MgFe2F8 (I422)

The starting structure is that of CaCu2F8 (I422), with Cu replaced by Fe, and Ca replaced by Mg.

Method
VASP relaxed the atoms and the lattice in PBE+U, with PBE PAW potentials (F, Mg, Fe_pv), a 520 eV cutoff, Gaussian smearing of 0.05 eV, U = 5.3 eV on Fe d and 6×6×6 k-points along the computed cell's own vectors. r2SCAN was run once at that geometry, with no U, from the same starting spins. The spins are collinear and spin–orbit coupling is left out, so no moment has an orbital part. An atom's moment is the part within a sphere round it, so the atoms' moments needn't add up to the cell's. In a test, such moments on V to Ni lay typically 0.2 to 0.4 μB from measured ordered moments. In a test, a search of spin orders like the one below ended with antiparallel spins for three in four known antiferromagnets, and with parallel ones for seven in eight ferromagnets.

Computing times, on virtual CPUs of a shared server
Method | k-points | Work | Runs | Total CPU time
PBE+U (VASP) | 6×6×6 | 1 cell of 11 atoms, relaxed | 8 | 86 min
r2SCAN (VASP) | 6×6×6 | 1 cell of 11 atoms, fixed geometry | 1 | 43 min
A total includes any relaxation, mostly from another method's geometry, and further runs for band edges, spin states, other properties or references, whose cells and meshes can differ.

A machine-learned potential finds that the relaxed structure, once disturbed, distorts and gains about 138 meV per atom or more. The PBE+U formation energy is against the pure elements, each relaxed by the same method but with no U on Fe. It includes the fitted corrections of Wang et al. (2021) that the Materials Project uses: −0.462 eV for each F and −2.256 eV for each Fe. In a test on known compounds, such values lay typically 0.05 eV per atom from measured enthalpies, and over 0.18 in one case of ten. It doesn't show whether the crystal is stable against other compounds.

Results
Net spin moment of the 11-atom cell: PBE+U gives 0.00 μB, r2SCAN gives 0.00 μB
Formation energy: PBE+U gives −2.757 eV/atom
Volume: PBE+U gives 11.74 Å³ per atom

In PBE+U the state given has antiparallel spins that cancel, and a gap at the computed k-points. Its spins started with sizes of 5 μB on Fe. The crystal was first relaxed from a start with parallel spins, and two other patterns of signs were then tried at that geometry. The lower lay 16 meV per atom of Fe below the first state, so it was relaxed in its turn and is the one given. The first had parallel spins, with a net moment of 10.00 μB for this cell. An order that wasn't tried may lie lower. The relaxation kept the symmetry of the atoms and their starting spins. Any distortions of under 0.02 Å were then averaged out.

Structure
The crystal is tetragonal (I422). Its 11-atom cell in JSON:
{"lattice_angstrom": [[-2.5362, 2.5362, 5.0176], [2.5362, -2.5362, 5.0176], [2.5362, 2.5362, -5.0176]], "species": ["F", "F", "F", "F", "F", "F", "F", "F", "Mg", "Fe", "Fe"], "fractional": [[0.6758, 0.1522, 0.0848], [0.4089, 0.9325, 0.0848], [0.8478, 0.3242, 0.9152], [0.3242, 0.4089, 0.4764], [0.0675, 0.5911, 0.9152], [0.5911, 0.6758, 0.5236], [0.1522, 0.0675, 0.4764], [0.9325, 0.8478, 0.5236], [0.0, 0.0, 0.0], [0.75, 0.25, 0.5], [0.25, 0.75, 0.5]]}

Spin moments in μB, in the same order of atoms:
PBE+U: 0.07 0.07 0.07 −0.07 0.07 −0.07 −0.07 −0.07 0.00 4.42 −4.42
r2SCAN: 0.08 0.08 0.08 −0.08 0.08 −0.08 −0.08 −0.08 0.00 4.28 −4.28